KFeZr2F11 (C2/m)

The starting structure is that of NaHf2VF11 (C2/m), with V replaced by Fe, Hf replaced by Zr, and Na replaced by K.

Method
VASP relaxed the atoms and the lattice in PBE+U, with PBE PAW potentials (F, K_sv, Fe_pv, Zr_sv), a 520 eV cutoff, Gaussian smearing of 0.05 eV, U = 5.3 eV on Fe d and 4×4×3 k-points along the computed cell's own vectors. r2SCAN was run once at that geometry, with no U, from the same starting spins. The spins are collinear and spin–orbit coupling is left out, so no moment has an orbital part. An atom's moment is the part within a sphere round it, so the atoms' moments needn't add up to the cell's. In a test, such moments on V to Ni lay typically 0.2 to 0.4 μB from measured ordered moments.

Computing times, on virtual CPUs of a shared Intel Xeon server
Method | k-points | Work | Runs | Total CPU time
PBE+U (VASP) | 4×4×3 | 1 cell of 15 atoms, relaxed | 3 | 66 min
r2SCAN (VASP) | 4×4×3 | 1 cell of 15 atoms, fixed geometry | 1 | 78 min
A total includes any relaxation, mostly from another method's geometry, and further runs for band edges, spin states, other properties or references, whose cells and meshes can differ.

The PBE+U formation energy is against the pure elements, each relaxed by the same method but with no U on Fe. It includes the fitted corrections of Wang et al. (2021) that the Materials Project uses: −0.462 eV for each F and −2.256 eV for each Fe. In a test on known compounds, such values lay typically 0.05 eV per atom from measured enthalpies, and over 0.18 in one case of ten. It doesn't show whether the crystal is stable against other compounds.

Structure
The crystal is monoclinic (C2/m). Its 15-atom cell in fractional coordinates:
a, b, c = 5.952, 5.952, 7.851 Å; α, β, γ = 110.19°, 110.19°, 73.8°
F 0.8112 0.2487 0.3219
F 0.7513 0.1888 0.6781
F 0.1888 0.7513 0.6781
F 0.2487 0.8112 0.3219
F 0.5 0.5 0.5
F 0.341 0.659 0
F 0.659 0.341 0
F 0.2399 0.2399 0.6506
F 0.7601 0.7601 0.3494
F 0.2922 0.2922 0.1223
F 0.7078 0.7078 0.8777
K 0 0 0
Fe 0 0 0.5
Zr 0.5191 0.5191 0.244
Zr 0.4809 0.4809 0.756

Spin moments in μB, in the same order of atoms:
PBE+U: 0.01 0.01 0.01 0.01 0.00 0.00 0.00 0.02 0.02 0.00 0.00 0.00 3.80 0.01 0.01
r2SCAN: 0.02 0.02 0.02 0.02 0.00 0.00 0.00 0.03 0.03 0.00 0.00 0.00 3.73 0.01 0.01

Results
Net spin moment of the 15-atom cell: PBE+U gives 4.00 μB, r2SCAN gives 4.00 μB
Formation energy: PBE+U gives −3.700 eV/atom
Volume: PBE+U gives 16.06 Å³ per atom

In PBE+U the state given has parallel spins, and a gap at the computed k-points. Its spins started with sizes of 5 μB on Fe. The crystal was relaxed from a start with parallel spins. No other order was tried, so the true one is left open. The relaxation kept the symmetry of the atoms and their starting spins. Any distortions of under 0.02 Å were then averaged out.